Relaxed structures: La3TiAl2O9

Hydrostatic pressure was applied to La3TiAl2O9. The atoms and the lattice relaxed at each pressure.

La3TiAl2O9 (P-3m1), spin-polarized, relaxed in PBEsol (GPAW):
{"group": "P-3m1", "cell": {"a": 5.413, "c": 6.631}, "sites": [["Al", "2d", "1/3", "2/3", 0.839], ["La", "1a", 0, 0, 0], ["La", "2d", "1/3", "2/3", 0.332], ["O", "3e", 0, 0.5, 0], ["O", "6i", 0.1707, 0.3414, 0.6722], ["Ti", "1b", 0, 0, 0.5]]}

La3TiAl2O9 (P-3m1), at 3 GPa, spin-polarized, relaxed in r2SCAN (VASP):
{"group": "P-3m1", "cell": {"a": 5.39, "c": 6.655}, "sites": [["Al", "2d", "1/3", "2/3", 0.8397], ["La", "1a", 0, 0, 0], ["La", "2d", "1/3", "2/3", 0.3313], ["O", "3e", 0, 0.5, 0], ["O", "6i", 0.1712, 0.3424, 0.6748], ["Ti", "1b", 0, 0, 0.5]]}

La3TiAl2O9 (P-3m1), at 3 GPa, spin-polarized, relaxed in PBEsol (GPAW):
{"group": "P-3m1", "cell": {"a": 5.387, "c": 6.601}, "sites": [["Al", "2d", "1/3", "2/3", 0.8392], ["La", "1a", 0, 0, 0], ["La", "2d", "1/3", "2/3", 0.3321], ["O", "3e", 0, 0.5, 0], ["O", "6i", 0.1708, 0.3415, 0.6723], ["Ti", "1b", 0, 0, 0.5]]}

La3TiAl2O9 (P-3m1), at 6 GPa, spin-polarized, relaxed in r2SCAN (VASP):
{"group": "P-3m1", "cell": {"a": 5.366, "c": 6.625}, "sites": [["Al", "2d", "1/3", "2/3", 0.8399], ["La", "1a", 0, 0, 0], ["La", "2d", "1/3", "2/3", 0.3315], ["O", "3e", 0, 0.5, 0], ["O", "6i", 0.1712, 0.3425, 0.6748], ["Ti", "1b", 0, 0, 0.5]]}

La3TiAl2O9 (P-3m1), at 6 GPa, spin-polarized, relaxed in PBEsol (GPAW):
{"group": "P-3m1", "cell": {"a": 5.363, "c": 6.571}, "sites": [["Al", "2d", "1/3", "2/3", 0.8394], ["La", "1a", 0, 0, 0], ["La", "2d", "1/3", "2/3", 0.3323], ["O", "3e", 0, 0.5, 0], ["O", "6i", 0.1708, 0.3417, 0.6723], ["Ti", "1b", 0, 0, 0.5]]}

La3TiAl2O9 (P-3m1), at 12 GPa, spin-polarized, relaxed in r2SCAN (VASP):
{"group": "P-3m1", "cell": {"a": 5.322, "c": 6.569}, "sites": [["Al", "2d", "1/3", "2/3", 0.8403], ["La", "1a", 0, 0, 0], ["La", "2d", "1/3", "2/3", 0.3322], ["O", "3e", 0, 0.5, 0], ["O", "6i", 0.1714, 0.3427, 0.6748], ["Ti", "1b", 0, 0, 0.5]]}

La3TiAl2O9 (P-3m1), at 12 GPa, spin-polarized, relaxed in PBEsol (GPAW):
{"group": "P-3m1", "cell": {"a": 5.318, "c": 6.517}, "sites": [["Al", "2d", "1/3", "2/3", 0.8398], ["La", "1a", 0, 0, 0], ["La", "2d", "1/3", "2/3", 0.3325], ["O", "3e", 0, 0.5, 0], ["O", "6i", 0.1709, 0.3419, 0.6724], ["Ti", "1b", 0, 0, 0.5]]}
